Relaxed structures: Cu2HgSnTe4

In Cu2HgSnTe4, every Te atom was replaced by S or Se. Each began in the structure of Cu2HgSnTe4, and the atoms and the lattice relaxed within its symmetry.

Cu2HgSnTe4 (I-4), relaxed in LDA (VASP):
{"group": "I-4", "cell": {"a": 6.124, "c": 12.248}, "sites": [["Cu", "2a", 0, 0, 0], ["Cu", "2c", 0, 0.5, 0.25], ["Hg", "2d", 0, 0.5, 0.75], ["Sn", "2b", 0, 0, 0.5], ["Te", "8g", 0.2107, 0.7504, 0.1262]]}

Cu2HgSnS4 (I-4), relaxed in PBEsol (GPAW):
{"group": "I-4", "cell": {"a": 5.503, "c": 11.079}, "sites": [["Cu", "2a", 0, 0, 0], ["Cu", "2c", 0, 0.5, 0.25], ["Hg", "2d", 0, 0.5, 0.75], ["S", "8g", 0.2148, 0.7413, 0.122], ["Sn", "2b", 0, 0, 0.5]]}

Cu2HgSnSe4 (I-4), relaxed in PBEsol (GPAW):
{"group": "I-4", "cell": {"a": 5.775, "c": 11.641}, "sites": [["Cu", "2a", 0, 0, 0], ["Cu", "2c", 0, 0.5, 0.25], ["Hg", "2d", 0, 0.5, 0.75], ["Se", "8g", 0.2141, 0.2558, 0.1234], ["Sn", "2b", 0, 0, 0.5]]}

Cu2HgSnSe4 (I-4), relaxed in LDA (VASP):
{"group": "I-4", "cell": {"a": 5.718, "c": 11.512}, "sites": [["Cu", "2a", 0, 0, 0], ["Cu", "2c", 0, 0.5, 0.25], ["Hg", "2d", 0, 0.5, 0.75], ["Se", "8g", 0.2116, 0.7454, 0.1239], ["Sn", "2b", 0, 0, 0.5]]}
